Relaxed structures: Y3Al

Films of Y3Al with (111) faces were cut to different thicknesses. Each has the bulk's composition, and bare surfaces. The in-plane lattice was held at the bulk's, and all atoms relaxed.

The (111) surface of Y3Al (Pm-3m), 5.4 Å film, relaxed in r2SCAN:
8
Lattice="6.7664 0 0 -3.3832 5.8599 0 0 0 15.7214" pbc="T T F"
Y 0 1.979 6.427
Y -1.669 4.87 6.427
Y 1.669 4.87 6.427
Al 3.383 1.953 6.798
Al 0 3.907 8.923
Y 1.714 0.99 9.294
Y 5.052 0.99 9.294
Y 3.383 3.881 9.294

The (111) surface of Y3Al (Pm-3m), 5.4 Å film, relaxed in PBEsol:
8
Lattice="6.666 0 0 -3.333 5.7729 0 0 0 15.7214" pbc="T T F"
Y 0 1.955 6.482
Y -1.64 4.796 6.482
Y 1.64 4.796 6.482
Al 3.333 1.924 6.801
Al 0 3.849 8.92
Y 1.693 0.977 9.24
Y 4.973 0.977 9.24
Y 3.333 3.818 9.24

The (111) surface of Y3Al (Pm-3m), 8.2 Å film, relaxed in r2SCAN:
12
Lattice="6.7664 0 0 -3.3832 5.8599 0 0 0 18.4428" pbc="T T F"
Y 0 1.99 6.379
Y -1.66 4.865 6.379
Y 1.66 4.865 6.379
Al 3.383 1.953 6.71
Y 1.692 0.977 9.221
Y 5.075 0.977 9.221
Al 0 3.907 9.221
Y 3.383 3.907 9.221
Al 0 0 11.733
Y -1.66 2.948 12.064
Y 1.66 2.948 12.064
Y 0 5.823 12.064

The (111) surface of Y3Al (Pm-3m), 8.2 Å film, relaxed in PBEsol:
12
Lattice="6.666 0 0 -3.333 5.7729 0 0 0 18.4428" pbc="T T F"
Y 0 1.968 6.456
Y -1.629 4.789 6.456
Y 1.629 4.789 6.456
Al 3.333 1.924 6.739
Y 1.666 0.962 9.221
Y 4.999 0.962 9.221
Al 0 3.849 9.221
Y 3.333 3.849 9.221
Al 0 0 11.703
Y -1.629 2.908 11.986
Y 1.629 2.908 11.986
Y 0 5.73 11.986
